Li2CdSiO4 (Pmm2)

Li2CdSiO4 was modelled from Li2CdSnO4 (Pmm2; itself made from LiMnO2 by substitution) by replacing Sn by Si.

Method
VASP relaxed the cell in PBEsol, with PBE PAW potentials (Li_sv, O, Si, Cd), a 520 eV cutoff, Gaussian smearing of 0.02 eV. That geometry also served for the hybrid HSE06@PBE (GPAW). A copy was also relaxed with the machine-learned potential MACE-MPA-0.

Computing times, on virtual CPUs of a shared server
Method | k-points | One run
PBEsol (VASP) | 9×7×4 | not given
r2SCAN (GPAW) | 9×7×4 | 3.8 min on 4 CPUs
HSE06@PBE (GPAW) | 5×4×2 | 2.5 min on 2 CPUs
MACE-MPA-0 | n/a | under 1 s on 1 CPU
One run is the wall time to compute the 8-atom cell from scratch, at fixed geometry with those k-points, plus any analysis of its bands, orbitals and charges, which differs between methods.

Structure
data_Li2CdSiO4
_symmetry_space_group_name_H-M 'Pmm2'
_symmetry_Int_Tables_number 25
_cell_length_a 2.836
_cell_length_b 3.592
_cell_length_c 7.309
_cell_angle_alpha 90
_cell_angle_beta 90
_cell_angle_gamma 90
loop_
_atom_site_label
_atom_site_fract_x
_atom_site_fract_y
_atom_site_fract_z
Li1 0.5 0.5 0.4704
Li2 0 0 0.6094
O1 0.5 0 0.3995
O2 0 0.5 0.0017
O3 0.5 0 0.8353
O4 0 0.5 0.6738
Cd1 0 0 0.173
Si1 0.5 0.5 0.837

Cd has 4 O at 2.18 to 2.19 Å; Si has 6 O at 1.80 to 1.86 Å.

Properties
Property | PBEsol | HSE06@PBE | MACE-MPA-0
Band gap (eV) | 1.65 | 3.22 | n/a
Formation energy (eV/atom) | −1.989 | n/a | −2.009
Volume per atom (Å³) | 9.31 | n/a | 9.64
Bulk modulus (GPa) | 147 | n/a | 134
Harmonic-mean electron mass (m_e) | 0.434 | n/a | n/a
Shear modulus (GPa) | 71 | n/a | 71

In PBEsol the gap is nearly direct; the valence edge is mainly O p; the conduction edge is mainly O p, Cd s and O s.

Stability
At 0 K, PBEsol finds no imaginary vibration at the zone centre.